Relaxed structures: Ti2AlN

The amount of Rh in Ti2AlN was varied, by putting it in place of one Al atom in cells of 32 and 16 atoms. In each cell the atoms and the lattice relaxed.

Ti2AlN (P63/mmc), relaxed in HSE03 (our DFT code):
{"group": "P6_3/mmc", "cell": {"a": 2.967, "c": 13.567}, "sites": [["Al", "2c", "1/3", "2/3", 0.25], ["N", "2a", 0, 0, 0], ["Ti", "4f", "1/3", "2/3", 0.5852]]}

Rh substituting for Al in Ti2AlN (P63/mmc), 12.5% Rh, relaxed in r2SCAN (our DFT code):
{"group": "P-6m2", "cell": {"a": 5.945, "c": 13.596}, "sites": [["Al", "1f", "2/3", "1/3", 0.5], ["Al", "3j", 0.5024, 0.0049, 0], ["Al", "3k", 0.167, 0.334, 0.5], ["N", "2h", "1/3", "2/3", 0.2488], ["N", "6n", 0.3343, 0.1672, 0.2493], ["Rh", "1a", 0, 0, 0], ["Ti", "2g", 0, 0, 0.3349], ["Ti", "2i", "2/3", "1/3", 0.1659], ["Ti", "6n", 0.0003, 0.5001, 0.3357], ["Ti", "6n", 0.1657, 0.3314, 0.164]]}

Rh substituting for Al in Ti2AlN (P63/mmc), 12.5% Rh, relaxed in PBEsol (our DFT code):
{"group": "P-6m2", "cell": {"a": 5.917, "c": 13.509}, "sites": [["Al", "1f", "2/3", "1/3", 0.5], ["Al", "3j", 0.5025, 0.005, 0], ["Al", "3k", 0.1672, 0.3343, 0.5], ["N", "2h", "1/3", "2/3", 0.2488], ["N", "6n", 0.3343, 0.1671, 0.2494], ["Rh", "1a", 0, 0, 0], ["Ti", "2g", 0, 0, 0.3345], ["Ti", "2i", "2/3", "1/3", 0.1662], ["Ti", "6n", 0.0002, 0.5001, 0.335], ["Ti", "6n", 0.1654, 0.3308, 0.1643]]}

Rh substituting for Al in Ti2AlN (P63/mmc), 12.5% Rh, relaxed in N12 (VASP):
{"group": "P-6m2", "cell": {"a": 5.929, "c": 13.49}, "sites": [["Al", "1f", "2/3", "1/3", 0.5], ["Al", "3j", 0.502, 0.004, 0], ["Al", "3k", 0.1672, 0.3344, 0.5], ["N", "2h", "1/3", "2/3", 0.2488], ["N", "6n", 0.3343, 0.1672, 0.2493], ["Rh", "1a", 0, 0, 0], ["Ti", "2g", 0, 0, 0.3334], ["Ti", "2i", "2/3", "1/3", 0.1671], ["Ti", "6n", 0.0001, 0.5001, 0.3339], ["Ti", "6n", 0.1654, 0.3308, 0.1652]]}

Rh substituting for Al in Ti2AlN (P63/mmc), 12.5% Rh, relaxed in r2SCAN+SOC (our DFT code):
{"group": "P-6m2", "cell": {"a": 5.944, "c": 13.597}, "sites": [["Al", "1f", "2/3", "1/3", 0.5], ["Al", "3j", 0.5024, 0.0048, 0], ["Al", "3k", 0.167, 0.334, 0.5], ["N", "2h", "1/3", "2/3", 0.2488], ["N", "6n", 0.3343, 0.1672, 0.2493], ["Rh", "1a", 0, 0, 0], ["Ti", "2g", 0, 0, 0.3349], ["Ti", "2i", "2/3", "1/3", 0.1659], ["Ti", "6n", 0.0003, 0.5001, 0.3358], ["Ti", "6n", 0.1657, 0.3313, 0.164]]}

Rh substituting for Al in Ti2AlN (P63/mmc), 12.5% Rh, relaxed in HSE06 (our DFT code):
{"group": "P-6m2", "cell": {"a": 5.922, "c": 13.523}, "sites": [["Al", "1f", "2/3", "1/3", 0.5], ["Al", "3j", 0.5027, 0.0054, 0], ["Al", "3k", 0.1672, 0.3344, 0.5], ["N", "2h", "1/3", "2/3", 0.2487], ["N", "6n", 0.3347, 0.1674, 0.2492], ["Rh", "1a", 0, 0, 0], ["Ti", "2g", 0, 0, 0.3347], ["Ti", "2i", "2/3", "1/3", 0.1665], ["Ti", "6n", 0.0002, 0.5001, 0.3359], ["Ti", "6n", 0.1657, 0.3313, 0.1646]]}

Rh substituting for Al in Ti2AlN (P63/mmc), 12.5% Rh, relaxed in HSE03 (our DFT code):
{"group": "P-6m2", "cell": {"a": 5.926, "c": 13.536}, "sites": [["Al", "1f", "2/3", "1/3", 0.5], ["Al", "3j", 0.5027, 0.0054, 0], ["Al", "3k", 0.1671, 0.3342, 0.5], ["N", "2h", "1/3", "2/3", 0.2487], ["N", "6n", 0.3346, 0.1673, 0.2492], ["Rh", "1a", 0, 0, 0], ["Ti", "2g", 0, 0, 0.3346], ["Ti", "2i", "2/3", "1/3", 0.1665], ["Ti", "6n", 0.0002, 0.5001, 0.3357], ["Ti", "6n", 0.1656, 0.3313, 0.1645]]}

Rh substituting for Al in Ti2AlN (P63/mmc), 25% Rh, relaxed in r2SCAN (our DFT code):
16
Lattice="2.9704 0 0 -1.4852 2.5724 0 0 0 26.9347" pbc="T T T"
N 0 0 0.127
Ti 1.485 0.857 1.315
Rh 0 1.715 3.367
Ti 1.485 0.857 5.419
N 0 0 6.607
Ti 0 1.715 7.779
Al 1.485 0.857 10.012
Ti 0 1.715 12.257
N 0 0 13.423
Ti 1.485 0.857 14.59
Al 0 1.715 16.834
Ti 1.485 0.857 19.078
N 0 0 20.246
Ti 0 1.715 21.411
Al 1.485 0.857 23.657
Ti 0 1.715 25.889

Rh substituting for Al in Ti2AlN (P63/mmc), 25% Rh, relaxed in PBEsol (our DFT code):
16
Lattice="2.954 0 0 -1.477 2.5583 0 0 0 26.7864" pbc="T T T"
N 0 0 0.122
Ti 1.477 0.853 1.298
Rh 0 1.706 3.348
Ti 1.477 0.853 5.398
N 0 0 6.575
Ti 0 1.706 7.73
Al 1.477 0.853 9.958
Ti 0 1.706 12.197
N 0 0 13.349
Ti 1.477 0.853 14.503
Al 0 1.706 16.741
Ti 1.477 0.853 18.979
N 0 0 20.134
Ti 0 1.706 21.286
Al 1.477 0.853 23.525
Ti 0 1.706 25.753

Rh substituting for Al in Ti2AlN (P63/mmc), 25% Rh, relaxed in N12 (VASP):
16
Lattice="2.9583 0 0 -1.4791 2.562 0 0 0 26.7501" pbc="T T T"
N 0 0 0.127
Ti 1.479 0.854 1.294
Rh 0 1.708 3.344
Ti 1.479 0.854 5.394
N 0 0 6.56
Ti 0 1.708 7.703
Al 1.479 0.854 9.943
Ti 0 1.708 12.195
N 0 0 13.333
Ti 1.479 0.854 14.473
Al 0 1.708 16.719
Ti 1.479 0.854 18.965
N 0 0 20.104
Ti 0 1.708 21.243
Al 1.479 0.854 23.494
Ti 0 1.708 25.735

Rh substituting for Al in Ti2AlN (P63/mmc), 25% Rh, relaxed in r2SCAN+SOC (our DFT code):
16
Lattice="2.97 0 0 -1.485 2.5721 0 0 0 26.938" pbc="T T T"
N 0 0 0.126
Ti 1.485 0.857 1.314
Rh 0 1.715 3.367
Ti 1.485 0.857 5.421
N 0 0 6.609
Ti 0 1.715 7.781
Al 1.485 0.857 10.013
Ti 0 1.715 12.259
N 0 0 13.425
Ti 1.485 0.857 14.592
Al 0 1.715 16.836
Ti 1.485 0.857 19.08
N 0 0 20.248
Ti 0 1.715 21.413
Al 1.485 0.857 23.659
Ti 0 1.715 25.891

Rh substituting for Al in Ti2AlN (P63/mmc), 25% Rh, relaxed in HSE06 (our DFT code):
16
Lattice="2.9553 0 0 -1.4777 2.5594 0 0 0 26.8517" pbc="T T T"
N 0 0 0.124
Ti 1.478 0.853 1.298
Rh 0 1.706 3.356
Ti 1.478 0.853 5.415
N 0 0 6.589
Ti 0 1.706 7.76
Al 1.478 0.853 9.984
Ti 0 1.706 12.223
N 0 0 13.383
Ti 1.478 0.853 14.542
Al 0 1.706 16.782
Ti 1.478 0.853 19.023
N 0 0 20.182
Ti 0 1.706 21.342
Al 1.478 0.853 23.581
Ti 0 1.706 25.805

Rh substituting for Al in Ti2AlN (P63/mmc), 25% Rh, relaxed in HSE03 (our DFT code):
16
Lattice="2.9574 0 0 -1.4787 2.5612 0 0 0 26.8719" pbc="T T T"
N 0 0 0.124
Ti 1.479 0.854 1.3
Rh 0 1.707 3.359
Ti 1.479 0.854 5.418
N 0 0 6.594
Ti 0 1.707 7.763
Al 1.479 0.854 9.991
Ti 0 1.707 12.233
N 0 0 13.393
Ti 1.479 0.854 14.552
Al 0 1.707 16.795
Ti 1.479 0.854 19.038
N 0 0 20.197
Ti 0 1.707 21.357
Al 1.479 0.854 23.599
Ti 0 1.707 25.827
